Sc3Ag2Ir (P-3m1)

This crystal was built from ScIr (Pm-3m) by replacing 66.7% of the Ir by Ag in an ordered pattern.

How was it computed?
We optimised the atoms and lattice with plane-wave PBEsol in VASP, keeping the symmetry. For comparison we relaxed it with the machine-learned potential PET-OMAD-S.

Computing times, on virtual CPUs of a shared Intel Xeon server
Method | k-points | One run
PBEsol (VASP) | 10×10×7 | not given
r2SCAN (Quantum ESPRESSO) | 10×10×7 | 4.5 min on 6 CPUs
PET-OMAD-S | n/a | under 1 s on 1 CPU
One run is the wall time to compute the 6-atom cell from scratch, at fixed geometry with those k-points, plus any analysis of its bands, orbitals and charges, which differs between methods.

The thermal expansion is from quasi-harmonic theory to first order, for the perfect crystal. Against 85 measured crystals, PBEsol's mean coefficient was typically 8% off in insulators and 12% in metals, mostly too low, and one time in ten a quarter off or more. The phonons were computed in supercells, with k-meshes of their own and a smearing of 0.3 eV. The learned potential's expansion is only a rough guide: typically 10% off PBEsol's, and at times a third or more. A metal's electrons add a small part, which the learned potential leaves out. The heat capacity is that of harmonic phonons and any free electrons at the static lattice, with the work of expansion. Against 97 measured crystals, PBEsol's heat capacity was typically 1.5% off, and one time in ten 5% or more.

What does the calculation predict?
Property | Method and value
Formation energy (eV/atom) | PBEsol gives −0.543, PET-OMAD-S gives −0.557
Volume per atom (Å³) | PBEsol gives 18.14, PET-OMAD-S gives 18.01
Mean linear thermal expansion coefficient at 300 K (10⁻⁶/K) | PBEsol gives 12.1, PET-OMAD-S gives 12.3
Heat capacity at constant pressure at 300 K (J/(K·mol of atoms)) | PBEsol gives 24.8, PET-OMAD-S gives 24.3

It has no band gap in PBEsol.

What is known of its stability?
At 0 K, PBEsol finds no imaginary vibration at the zone centre. Its PBEsol energy of mixing from ScIr and ScAg in the Pm-3m structure is −7 meV/atom.

Where are the atoms?
data_Sc3Ag2Ir
_symmetry_space_group_name_H-M 'P-3m1'
_symmetry_Int_Tables_number 164
_cell_length_a 4.666
_cell_length_b 4.666
_cell_length_c 5.773
_cell_angle_alpha 90
_cell_angle_beta 90
_cell_angle_gamma 120
loop_
_atom_site_label
_atom_site_fract_x
_atom_site_fract_y
_atom_site_fract_z
Sc1 0.3333 0.6667 0.1473
Sc2 0 0 0.5
Ag1 0.6667 0.3333 0.3454
Ir1 0 0 0